Relaxed structures: ZrFe2Si

One point defect at a time was put into ZrFe2Si: Fe-on-Si antisite; Zr vacancy. The perfect cell has 32 atoms. Its lattice was held, and the atoms relaxed.

A neutral Fe-on-Si antisite in ZrFe2Si (Fm-3m), 32-atom cell, spin-polarized, relaxed in r2SCAN:
{"group": "Fm-3m", "cell": {"a": 11.782}, "sites": [["Fe", "4b", 0, 0, 0.5], ["Fe", "32f", 0.1251, 0.1251, 0.1251], ["Fe", "32f", 0.1259, 0.1259, 0.3741], ["Si", "4a", 0, 0, 0], ["Si", "24d", 0, 0.25, 0.25], ["Zr", "8c", 0.25, 0.25, 0.25], ["Zr", "24e", 0, 0, 0.2497]]}

A neutral Fe-on-Si antisite in ZrFe2Si (Fm-3m), 32-atom cell, spin-polarized, relaxed in PBEsol:
{"group": "Fm-3m", "cell": {"a": 11.725}, "sites": [["Fe", "4b", 0, 0, 0.5], ["Fe", "32f", 0.1252, 0.1252, 0.1252], ["Fe", "32f", 0.126, 0.126, 0.374], ["Si", "4a", 0, 0, 0], ["Si", "24d", 0, 0.25, 0.25], ["Zr", "8c", 0.25, 0.25, 0.25], ["Zr", "24e", 0, 0, 0.2501]]}

A neutral Zr vacancy in ZrFe2Si (Fm-3m), 32-atom cell, spin-polarized, relaxed in r2SCAN:
{"group": "Fm-3m", "cell": {"a": 11.782}, "sites": [["Fe", "32f", 0.1072, 0.1072, 0.1072], ["Fe", "32f", 0.1248, 0.1248, 0.3752], ["Si", "8c", 0.25, 0.25, 0.25], ["Si", "24e", 0, 0, 0.259], ["Zr", "4b", 0, 0, 0.5], ["Zr", "24d", 0, 0.25, 0.25]]}

A neutral Zr vacancy in ZrFe2Si (Fm-3m), 32-atom cell, spin-polarized, relaxed in PBEsol (doubtful):
{"group": "Fm-3m", "cell": {"a": 11.725}, "sites": [["Fe", "32f", 0.1185, 0.1185, 0.1185], ["Fe", "32f", 0.1248, 0.1248, 0.3752], ["Si", "8c", 0.25, 0.25, 0.25], ["Si", "24e", 0, 0, 0.2455], ["Zr", "4b", 0, 0, 0.5], ["Zr", "24d", 0, 0.25, 0.25]]}
